Relaxed structures: ZnS

A uniaxial stress strained ZnS along [001]. Positive strain is tensile. The atoms and the rest of the lattice relaxed, so that the only stress is the imposed one.

ZnS (F-43m), relaxed in PBEsol+U+D3(BJ)-ATM (our DFT code):
{"group": "F-43m", "cell": {"a": 5.338}, "sites": [["S", "4d", 0.25, 0.25, 0.75], ["Zn", "4a", 0, 0, 0]]}

ZnS (F-43m), -2% uniaxial strain along [001], relaxed in PBEsol (VASP):
{"group": "I-4m2", "cell": {"a": 3.818, "c": 5.252}, "sites": [["S", "2d", 0, 0.5, 0.75], ["Zn", "2a", 0, 0, 0]]}

ZnS (F-43m), -2% uniaxial strain along [001], relaxed in PBEsol+U+D3(BJ)-ATM (our DFT code):
{"group": "I-4m2", "cell": {"a": 3.804, "c": 5.231}, "sites": [["S", "2c", 0, 0.5, 0.25], ["Zn", "2a", 0, 0, 0]]}

ZnS (F-43m), -2% uniaxial strain along [001], relaxed in vdW-DF3-opt1 (Quantum ESPRESSO):
{"group": "I-4m2", "cell": {"a": 3.823, "c": 5.257}, "sites": [["S", "2d", 0, 0.5, 0.75], ["Zn", "2a", 0, 0, 0]]}

ZnS (F-43m), -2% uniaxial strain along [001], relaxed in r2SCAN+D4 (our DFT code):
{"group": "I-4m2", "cell": {"a": 3.826, "c": 5.262}, "sites": [["S", "2c", 0, 0.5, 0.25], ["Zn", "2a", 0, 0, 0]]}

ZnS (F-43m), -1% uniaxial strain along [001], relaxed in PBEsol (VASP):
{"group": "I-4m2", "cell": {"a": 3.804, "c": 5.305}, "sites": [["S", "2d", 0, 0.5, 0.75], ["Zn", "2a", 0, 0, 0]]}

ZnS (F-43m), -1% uniaxial strain along [001], relaxed in PBEsol+U+D3(BJ)-ATM (our DFT code):
{"group": "I-4m2", "cell": {"a": 3.789, "c": 5.285}, "sites": [["S", "2c", 0, 0.5, 0.25], ["Zn", "2a", 0, 0, 0]]}

ZnS (F-43m), -1% uniaxial strain along [001], relaxed in vdW-DF3-opt1 (Quantum ESPRESSO):
{"group": "I-4m2", "cell": {"a": 3.808, "c": 5.311}, "sites": [["S", "2d", 0, 0.5, 0.75], ["Zn", "2a", 0, 0, 0]]}

ZnS (F-43m), -1% uniaxial strain along [001], relaxed in r2SCAN+D4 (our DFT code):
{"group": "I-4m2", "cell": {"a": 3.811, "c": 5.315}, "sites": [["S", "2c", 0, 0.5, 0.25], ["Zn", "2a", 0, 0, 0]]}

ZnS (F-43m), +1% uniaxial strain along [001], relaxed in r2SCAN (our DFT code):
{"group": "I-4m2", "cell": {"a": 3.797, "c": 5.443}, "sites": [["S", "2d", 0, 0.5, 0.75], ["Zn", "2a", 0, 0, 0]]}

ZnS (F-43m), +1% uniaxial strain along [001], relaxed in PBEsol (VASP):
{"group": "I-4m2", "cell": {"a": 3.775, "c": 5.412}, "sites": [["S", "2d", 0, 0.5, 0.75], ["Zn", "2a", 0, 0, 0]]}

ZnS (F-43m), +1% uniaxial strain along [001], relaxed in PBEsol+U+D3(BJ)-ATM (our DFT code):
{"group": "I-4m2", "cell": {"a": 3.76, "c": 5.391}, "sites": [["S", "2d", 0, 0.5, 0.75], ["Zn", "2a", 0, 0, 0]]}

ZnS (F-43m), +1% uniaxial strain along [001], relaxed in vdW-DF3-opt1 (Quantum ESPRESSO):
{"group": "I-4m2", "cell": {"a": 3.779, "c": 5.418}, "sites": [["S", "2d", 0, 0.5, 0.75], ["Zn", "2a", 0, 0, 0]]}

ZnS (F-43m), +1% uniaxial strain along [001], relaxed in r2SCAN+D4 (our DFT code):
{"group": "I-4m2", "cell": {"a": 3.782, "c": 5.423}, "sites": [["S", "2d", 0, 0.5, 0.75], ["Zn", "2a", 0, 0, 0]]}

ZnS (F-43m), +2% uniaxial strain along [001], relaxed in r2SCAN (our DFT code):
{"group": "I-4m2", "cell": {"a": 3.783, "c": 5.497}, "sites": [["S", "2d", 0, 0.5, 0.75], ["Zn", "2a", 0, 0, 0]]}

ZnS (F-43m), +2% uniaxial strain along [001], relaxed in PBEsol (VASP):
{"group": "I-4m2", "cell": {"a": 3.761, "c": 5.466}, "sites": [["S", "2d", 0, 0.5, 0.75], ["Zn", "2a", 0, 0, 0]]}

ZnS (F-43m), +2% uniaxial strain along [001], relaxed in PBEsol+U+D3(BJ)-ATM (our DFT code):
{"group": "I-4m2", "cell": {"a": 3.746, "c": 5.445}, "sites": [["S", "2d", 0, 0.5, 0.75], ["Zn", "2a", 0, 0, 0]]}

ZnS (F-43m), +2% uniaxial strain along [001], relaxed in vdW-DF3-opt1 (Quantum ESPRESSO):
{"group": "I-4m2", "cell": {"a": 3.765, "c": 5.472}, "sites": [["S", "2d", 0, 0.5, 0.75], ["Zn", "2a", 0, 0, 0]]}

ZnS (F-43m), +2% uniaxial strain along [001], relaxed in r2SCAN+D4 (our DFT code):
{"group": "I-4m2", "cell": {"a": 3.768, "c": 5.476}, "sites": [["S", "2d", 0, 0.5, 0.75], ["Zn", "2a", 0, 0, 0]]}

ZnS (F-43m), +2% uniaxial strain along [001], other dimensions held, relaxed in r2SCAN (our DFT code):
{"group": "I-4m2", "cell": {"a": 3.811, "c": 5.497}, "sites": [["S", "2d", 0, 0.5, 0.75], ["Zn", "2a", 0, 0, 0]]}

ZnS (F-43m), +2% uniaxial strain along [001], other dimensions held, relaxed in PBEsol (VASP):
{"group": "I-4m2", "cell": {"a": 3.789, "c": 5.466}, "sites": [["S", "2d", 0, 0.5, 0.75], ["Zn", "2a", 0, 0, 0]]}

ZnS (F-43m), +2% uniaxial strain along [001], other dimensions held, relaxed in PBEsol+U+D3(BJ)-ATM (our DFT code):
{"group": "I-4m2", "cell": {"a": 3.775, "c": 5.445}, "sites": [["S", "2d", 0, 0.5, 0.75], ["Zn", "2a", 0, 0, 0]]}

ZnS (F-43m), +2% uniaxial strain along [001], other dimensions held, relaxed in vdW-DF3-opt1 (Quantum ESPRESSO):
{"group": "I-4m2", "cell": {"a": 3.793, "c": 5.472}, "sites": [["S", "2d", 0, 0.5, 0.75], ["Zn", "2a", 0, 0, 0]]}

ZnS (F-43m), +2% uniaxial strain along [001], other dimensions held, relaxed in r2SCAN+D4 (our DFT code):
{"group": "I-4m2", "cell": {"a": 3.796, "c": 5.476}, "sites": [["S", "2d", 0, 0.5, 0.75], ["Zn", "2a", 0, 0, 0]]}
